Relaxed structures: Cu

In pure Cu, one Cu atom in 27 was replaced by Al or Ni. All runs used one cell of 27 atoms, in which the atoms and the lattice relaxed.

Al substituting for Cu in Cu (Fm-3m), 1 in 27, relaxed in PBEsol (VASP):
{"group": "Fm-3m", "cell": {"a": 10.732}, "sites": [["Al", "4a", 0, 0, 0], ["Cu", "24e", 0, 0, 0.3336], ["Cu", "32f", 0.1667, 0.1667, 0.3333], ["Cu", "48h", 0, 0.1674, 0.1674]]}
